Relaxed structures: CdHg2Zn5S8

In CdHg2Zn5S8, every S atom was replaced by Se or Te. Each began in the structure of CdHg2Zn5S8, and the atoms and the lattice relaxed within its symmetry.

CdHg2Zn5Se8 (Pm), held on the lattice of CdHg2Zn5S8, relaxed in LDA (VASP):
{"group": "Pm", "cell": {"a": 6.767, "b": 3.853, "c": 12.704, "beta": 90.1}, "sites": [["Cd", "1a", 0.1528, 0, 0.7483], ["Hg", "1a", 0.0939, 0, 0.2449], ["Hg", "1b", 0.3914, 0.5, 0.4925], ["Se", "1a", 0.176, 0, 0.554], ["Se", "1a", 0.1832, 0, 0.0504], ["Se", "1a", 0.7596, 0, 0.324], ["Se", "1a", 0.8117, 0, 0.8205], ["Se", "1b", 0.315, 0.5, 0.2997], ["Se", "1b", 0.3445, 0.5, 0.8207], ["Se", "1b", 0.6889, 0.5, 0.0627], ["Se", "1b", 0.7214, 0.5, 0.577], ["Zn", "1a", 0.8507, 0, 0.0016], ["Zn", "1a", 0.8522, 0, 0.5006], ["Zn", "1b", 0.3595, 0.5, 0.0041], ["Zn", "1b", 0.6378, 0.5, 0.2419], ["Zn", "1b", 0.6613, 0.5, 0.757]]}
